Computed properties of Ga4SiGe3Te4 (Cm)

Ga4SiGe3Te4 was built from GaGeTe (R-3m) by replacing 25% of the Ge by Si in an ordered pattern.

We optimised the atoms and lattice with plane-wave r2SCAN+rVV10 in our DFT code, keeping the symmetry. We then ran the hybrid HSE06 (our DFT code) on the result. For comparison we relaxed it with rVV10 (our DFT code).

Computing times, on virtual CPUs of a shared AMD EPYC server
Method | k-points | One run
r2SCAN+rVV10 (our DFT code) | 6×4×6 | 1.7 min on 2 CPUs
rVV10 (our DFT code) | 6×4×6 | 2.2 min on 1 CPU
HSE06 (our DFT code) | 4×2×4 | 1.7 min on 2 CPUs
DD-RSH-CAM (VASP) | 4×2×4 | not given
One run is the wall time to compute the 12-atom cell from scratch, at fixed geometry with those k-points, plus any analysis of its bands, orbitals and charges, which differs between methods. One run of DD-RSH-CAM (VASP) leaves out the run for its permittivity.

Spin-orbit coupling is left out of the properties listed below, though the crystal holds Te.

The crystal is monoclinic (Cm). Its primitive cell in extended XYZ format, in Å:
12
Lattice="2.0181 -3.4955 0 6.0438 3.4894 0 -2.0164 1.1662 11.6664" pbc="T T T"
Ga -0.002 -0.001 8.613
Ga 4.029 -0.004 8.653
Ga 6.058 1.167 3.03
Ga 2.007 1.159 3.022
Si -0.001 0 6.225
Ge 4.031 -0.003 6.232
Ge 6.072 1.175 5.458
Ge 1.99 1.149 5.447
Te 4.032 2.328 1.774
Te 2.02 -1.164 1.742
Te 2.004 -1.173 9.894
Te 4.035 2.329 9.908

Property | r2SCAN+rVV10 | HSE06 | rVV10
Band gap (eV) | 0.59 | 0.96 | n/a
Formation energy (eV/atom) | −0.271 | n/a | −0.212
Volume per atom (Å³) | 27.38 | n/a | 28.74
Bulk modulus (GPa) | n/a | n/a | 33

In r2SCAN+rVV10 the gap is nearly direct in this ordered cell; the valence edge is mainly Te p and Ge p. Local-orbital vdW-DF in the program SIESTA disagrees on the volume per atom, giving 31.36 Å³. OptB86b-vdW in the program VASP disagrees on the band gap, giving 0.30 eV.

At 0 K, r2SCAN+rVV10 finds no imaginary vibration at the zone centre.